Trigonal RbNi3Al8O17 from first principles

The starting structure is that of KAl11O17 (R3m), with the Al on one of its sites replaced by Ni, and K replaced by Rb.

VASP relaxed the atoms and the lattice in PBE+U, with PBE PAW potentials (O, Al, Ni_pv, Rb_sv), a 520 eV cutoff, Gaussian smearing of 0.05 eV, U = 6.2 eV on Ni d and 5×5×5 k-points along the computed cell's own vectors. r2SCAN was run once at that geometry, with no U, from the same starting spins. The spins are collinear and spin–orbit coupling is left out, so no moment has an orbital part. An atom's moment is the part within a sphere round it, so the atoms' moments needn't add up to the cell's. In a test, such moments on V to Ni lay typically 0.2 to 0.4 μB from measured ordered moments. In a test, a search of spin orders like the one below ended with antiparallel spins for three in four known antiferromagnets, and with parallel ones for seven in eight ferromagnets.

Computing times, on virtual CPUs of a shared Intel Xeon server
Method | k-points | Work | Runs | Total CPU time
PBE+U (VASP) | 5×5×5 | 1 cell of 29 atoms, relaxed | 8 | 14 h
r2SCAN (VASP) | 5×5×5 | 1 cell of 29 atoms, fixed geometry | 1 | 2.4 h
A total includes any relaxation, mostly from another method's geometry, and further runs for band edges, spin states, other properties or references, whose cells and meshes can differ.

In a metal, r2SCAN tends to overstate moments. The PBE+U formation energy is against the pure elements, each relaxed by the same method but with no U on Ni. It includes the fitted corrections of Wang et al. (2021) that the Materials Project uses: −0.687 eV for each O and −2.541 eV for each Ni. In a test on known compounds, such values lay typically 0.05 eV per atom from measured enthalpies, and over 0.18 in one case of ten. It doesn't show whether the crystal is stable against other compounds.

Net spin moment of the 29-atom cell: PBE+U gives 3.00 μB, r2SCAN gives 3.00 μB
Formation energy: PBE+U gives −2.701 eV/atom
Volume: PBE+U gives 11.29 Å³ per atom

In PBE+U the state given has antiparallel spins that don't cancel, and no gap or one of under 0.1 eV. Its spins started with sizes of 3 μB on Ni. The crystal was first relaxed from a start with parallel spins, and one other pattern of signs was then tried at that geometry. The first state is the one given. The other had antiparallel spins that don't cancel, with a net moment of 0.78 μB for this cell, and lay 44 meV per atom of Ni above it. An order that wasn't tried may lie lower. The relaxation kept the symmetry of the atoms and their starting spins. Any distortions of under 0.02 Å were then averaged out.

The crystal is trigonal, R3m (No. 160, hexagonal axes), with a = 5.688 Å, c = 35.053 Å. These and the sites are of the conventional cell, and the computed one has 29 atoms.

Element | Site | Position | Spin moment in PBE+U (μB) | Spin moment in r2SCAN (μB)
O | 3a | 0, 0, 0.2963 | 0.00 | 0.00
O | 3a | 0, 0, 0.0956 | −0.41 | −0.20
O | 9b | 0.5101, 0.0201, 0.3003 | −0.01 | 0.00
O | 9b | 0.1588, 0.3176, 0.0309 | −0.01 | 0.05
O | 9b | 0.0002, 0.5001, 0.0983 | −0.20 | −0.06
O | 9b | 0.1658, 0.3316, 0.2382 | −0.01 | 0.00
O | 3a | 0, 0, 0.5016 | −0.04 | 0.00
O | 3a | 0, 0, 0.7010 | −0.06 | 0.04
O | 3a | 0, 0, 0.9079 | 0.00 | 0.00
Al | 9b | 0.3297, 0.1648, 0.2634 | 0.00 | 0.00
Al | 3a | 0, 0, 0.9997 | 0.00 | 0.00
Al | 3a | 0, 0, 0.4520 | 0.02 | 0.02
Al | 3a | 0, 0, 0.3488 | 0.00 | 0.00
Al | 3a | 0, 0, 0.5512 | 0.00 | 0.00
Al | 3a | 0, 0, 0.6488 | 0.00 | 0.00
Ni | 9b | 0.3357, 0.1679, 0.0675 | 1.45 | 1.05
Rb | 3a | 0, 0, 0.8305 | 0.00 | 0.00